Relaxed structures: Sr2AgGa

One point defect at a time was put into Sr2AgGa: Ga vacancy; Sr vacancy (next to 4 Ag and 3 Ga). The perfect cell has 32 atoms. Its lattice was held, and the atoms relaxed.

Sr2AgGa (P21/m), relaxed in r2SCAN:
{"group": "P2_1/m", "cell": {"a": 6.088, "b": 4.742, "c": 9.06, "beta": 105.16}, "sites": [["Ag", "2e", 0.3311, 0.25, 0.7233], ["Ga", "2e", 0.1631, 0.75, 0.7777], ["Sr", "2e", 0.2112, 0.75, 0.4274], ["Sr", "2e", 0.2847, 0.25, 0.0703]]}

Sr2AgGa (P21/m), relaxed in PBEsol:
{"group": "P2_1/m", "cell": {"a": 6.071, "b": 4.655, "c": 8.952, "beta": 106.19}, "sites": [["Ag", "2e", 0.3342, 0.25, 0.7223], ["Ga", "2e", 0.1609, 0.75, 0.7789], ["Sr", "2e", 0.2129, 0.75, 0.428], ["Sr", "2e", 0.2851, 0.25, 0.071]]}

A neutral Ga vacancy in Sr2AgGa (P21/m), 32-atom cell, relaxed in r2SCAN:
31
Lattice="3.6233 0 8.784 -6.0879 9.4844 -0.0661 -6.0879 -9.4844 -0.0661" pbc="T T T"
Sr -10.648 1.213 0.511
Sr -4.561 -3.584 0.577
Sr -4.543 1.134 0.571
Sr -4.543 5.98 0.571
Ga -7.612 1.188 1.822
Ga -7.649 -3.591 1.869
Ga -1.524 -3.559 1.888
Ga -1.561 1.22 1.935
Ag -8.787 -1.178 2.328
Ag -8.782 3.557 2.341
Ag -2.699 -1.193 2.394
Ag -2.693 3.557 2.398
Sr -5.849 -1.214 3.674
Sr 0.239 -1.157 3.74
Sr -5.795 3.557 3.664
Sr -5.829 -5.928 3.795
Sr -8.732 1.195 4.891
Sr -2.644 -3.566 4.957
Sr -2.71 1.117 4.99
Sr -2.71 5.996 4.99
Ag -5.766 -3.472 6.213
Ag 0.257 -3.54 6.336
Ag 0.322 1.101 6.279
Ag -5.831 1.169 6.27
Ga -7.026 3.557 6.697
Ga -7.071 -1.17 6.758
Ga -0.983 -1.201 6.824
Sr -4.064 -5.928 7.982
Sr -4.044 -1.197 8.09
Sr -4.11 3.557 8.117
Sr 2.044 -1.174 8.156

A neutral Ga vacancy in Sr2AgGa (P21/m), 32-atom cell, relaxed in PBEsol:
31
Lattice="3.5482 0 8.6089 -6.0713 9.311 -0.0195 -6.0713 -9.311 -0.0195" pbc="T T T"
Sr -4.546 -3.516 0.607
Sr -4.529 1.126 0.599
Sr -10.617 1.188 0.587
Sr -4.529 5.857 0.599
Ga -7.589 1.166 1.845
Ga -7.617 -3.525 1.88
Ga -1.518 -3.494 1.864
Ga -1.546 1.197 1.9
Ag -8.8 -1.159 2.36
Ag -2.729 -1.169 2.38
Ag -8.802 3.492 2.377
Ag -2.733 3.492 2.386
Sr -5.853 -1.187 3.659
Sr 0.219 -1.141 3.678
Sr -5.82 3.492 3.656
Sr -5.831 -5.819 3.764
Sr -2.692 -3.494 4.893
Sr -2.741 1.114 4.919
Sr -8.764 1.167 4.873
Sr -2.741 5.869 4.919
Ag 0.227 -3.479 6.219
Ag -5.793 -3.421 6.151
Ag 0.279 1.093 6.171
Ag -5.845 1.151 6.2
Ga -7.083 3.492 6.65
Ga -7.107 -1.153 6.706
Ga -1.036 -1.175 6.725
Sr -4.112 -5.819 7.88
Sr -4.091 -1.18 7.977
Sr 1.98 -1.147 7.997
Sr -4.163 3.492 8.005

A neutral Sr vacancy (next to 4 Ag and 3 Ga) in Sr2AgGa (P21/m), 32-atom cell, relaxed in r2SCAN:
31
Lattice="3.6233 0 8.784 -6.0879 9.4844 -0.0661 -6.0879 -9.4844 -0.0661" pbc="T T T"
Sr -4.558 1.188 0.551
Sr -10.654 1.267 0.6
Sr -4.558 5.925 0.551
Sr -4.566 -3.638 0.666
Ga -7.702 -3.491 1.794
Ga -1.515 -3.551 1.93
Ga -1.614 1.12 1.86
Ga -7.603 1.18 1.864
Ag -8.622 3.557 2.232
Ag -8.809 -1.153 2.35
Ag -2.721 -1.218 2.416
Ag -2.537 3.557 2.412
Sr -5.854 -1.079 3.693
Sr -5.786 3.557 3.701
Sr 0.234 -1.292 3.759
Sr -2.821 -3.677 4.934
Sr -8.909 1.306 4.868
Sr -2.549 1.252 4.931
Sr -2.549 5.861 4.931
Ag 0.188 -3.577 6.341
Ag -5.841 -3.52 6.345
Ag -5.9 1.205 6.275
Ag 0.247 1.149 6.411
Ga -7.051 -1.145 6.722
Ga -7.063 3.557 6.727
Ga -0.856 3.557 6.744
Ga -0.963 -1.226 6.788
Sr -4.024 3.557 8.01
Sr -4.039 -5.928 8.127
Sr -4.042 -1.158 8.075
Sr 2.046 -1.213 8.141

A neutral Sr vacancy (next to 4 Ag and 3 Ga) in Sr2AgGa (P21/m), 32-atom cell, relaxed in PBEsol:
31
Lattice="3.5482 0 8.6089 -6.0713 9.311 -0.0195 -6.0713 -9.311 -0.0195" pbc="T T T"
Sr -4.541 1.166 0.583
Sr -4.541 5.818 0.583
Sr -4.548 -3.573 0.687
Sr -10.619 1.246 0.667
Ga -7.668 -3.447 1.827
Ga -1.597 1.12 1.847
Ga -1.503 -3.479 1.899
Ga -7.575 1.151 1.88
Ag -8.629 3.492 2.265
Ag -2.753 -1.19 2.411
Ag -8.824 -1.137 2.392
Ag -2.589 3.492 2.397
Sr 0.205 -1.245 3.702
Sr -5.866 -1.083 3.682
Sr -5.793 3.492 3.687
Sr -8.923 1.279 4.848
Sr -2.852 -3.607 4.868
Sr -2.637 1.202 4.875
Sr -2.637 5.782 4.875
Ag 0.168 -3.511 6.224
Ag -5.904 1.184 6.204
Ag -5.863 -3.445 6.259
Ag 0.208 1.117 6.279
Ga -0.892 3.492 6.569
Ga -1.031 -5.819 6.697
Ga -1.027 -1.211 6.703
Ga -7.098 -1.117 6.683
Sr -4.064 3.492 7.901
Sr -4.083 -5.819 8.01
Sr 1.983 -1.183 7.995
Sr -4.088 -1.144 7.976
